Relaxed structures: Ni4S

Films of Ni4S with (001) faces were cut to different thicknesses. Each has the bulk's composition, and bare surfaces. The in-plane lattice was held at the bulk's, and all atoms relaxed.

Ni4S (P-421c), relaxed in r2SCAN (VASP):
{"group": "P-42_1c", "cell": {"a": 4.647, "c": 5.045}, "sites": [["Ni", "8e", 0.1389, 0.2607, 0.3403], ["S", "2a", 0, 0, 0]]}

The (001) surface of Ni4S (P-421c), 5.0 Å film, relaxed in r2SCAN (VASP):
10
Lattice="4.6471 0 0 0 4.6471 0 0 0 17.1054" pbc="T T F"
S 2.324 2.324 6.215
Ni 0.679 1.173 7.024
Ni 3.968 3.474 7.024
Ni 3.043 1.074 7.777
Ni 1.604 3.573 7.777
Ni 0.72 1.249 9.328
Ni 3.927 3.398 9.328
Ni 3.003 1.151 10.081
Ni 1.644 3.496 10.081
S 0 0 10.89

The (001) surface of Ni4S (P-421c), 5.0 Å film, relaxed in PBEsol (VASP):
10
Lattice="4.6278 0 0 0 4.6278 0 0 0 17.1054" pbc="T T F"
S 2.314 2.314 6.224
Ni 0.675 1.168 7.016
Ni 3.953 3.46 7.016
Ni 3.027 1.074 7.785
Ni 1.601 3.554 7.785
Ni 0.713 1.24 9.321
Ni 3.914 3.388 9.321
Ni 2.989 1.146 10.089
Ni 1.639 3.482 10.089
S 0 0 10.881

The (001) surface of Ni4S (P-421c), 7.5 Å film, relaxed in r2SCAN (VASP):
15
Lattice="4.6471 0 0 0 4.6471 0 0 0 19.6123" pbc="T T F"
Ni 0.573 1.196 6.678
Ni 4.074 3.451 6.678
S 2.324 2.324 7.052
Ni 3.355 0.693 8.072
Ni 1.292 3.954 8.072
Ni 1.142 1.651 9
Ni 3.505 2.996 9
S 0 0 9.806
Ni 2.996 1.142 10.612
Ni 1.651 3.505 10.612
Ni 0.693 1.292 11.54
Ni 3.954 3.355 11.54
S 2.324 2.324 12.561
Ni 3.451 0.573 12.934
Ni 1.196 4.074 12.934

The (001) surface of Ni4S (P-421c), 7.5 Å film, relaxed in PBEsol (VASP):
15
Lattice="4.6278 0 0 0 4.6278 0 0 0 19.6123" pbc="T T F"
Ni 0.569 1.195 6.695
Ni 4.059 3.433 6.695
S 2.314 2.314 7.088
Ni 3.342 0.675 8.09
Ni 1.286 3.953 8.09
Ni 1.134 1.66 9.006
Ni 3.494 2.968 9.006
S 0 0 9.806
Ni 2.968 1.134 10.607
Ni 1.66 3.494 10.607
Ni 0.675 1.286 11.522
Ni 3.953 3.342 11.522
S 2.314 2.314 12.524
Ni 3.433 0.569 12.918
Ni 1.195 4.059 12.918

The (001) surface of Ni4S (P-421c), 10.0 Å film, relaxed in r2SCAN (VASP):
20
Lattice="4.6471 0 0 0 4.6471 0 0 0 22.1193" pbc="T T F"
Ni 0.57 1.2 6.672
Ni 4.077 3.447 6.672
S 2.324 2.324 7.04
Ni 3.349 0.692 8.063
Ni 1.298 3.955 8.063
Ni 1.135 1.657 8.99
Ni 3.512 2.99 8.99
S 0 0 9.776
Ni 2.981 1.118 10.605
Ni 1.666 3.529 10.605
Ni 0.657 1.205 11.515
Ni 3.99 3.442 11.515
S 2.324 2.324 12.343
Ni 3.459 0.667 13.13
Ni 1.188 3.98 13.13
Ni 1.026 1.631 14.056
Ni 3.621 3.016 14.056
S 0 0 15.079
Ni 2.894 1.123 15.448
Ni 1.753 3.524 15.448

The (001) surface of Ni4S (P-421c), 10.0 Å film, relaxed in PBEsol (VASP):
20
Lattice="4.6278 0 0 0 4.6278 0 0 0 22.1193" pbc="T T F"
Ni 0.569 1.199 6.697
Ni 4.059 3.429 6.697
S 2.314 2.314 7.087
Ni 3.337 0.675 8.086
Ni 1.291 3.953 8.086
Ni 1.131 1.666 9.006
Ni 3.497 2.962 9.006
S 0 0 9.784
Ni 2.958 1.106 10.61
Ni 1.669 3.522 10.61
Ni 0.645 1.208 11.509
Ni 3.983 3.42 11.509
S 2.314 2.314 12.335
Ni 3.445 0.648 13.113
Ni 1.183 3.98 13.113
Ni 1.023 1.639 14.033
Ni 3.605 2.989 14.033
S 0 0 15.033
Ni 2.883 1.115 15.422
Ni 1.745 3.513 15.422
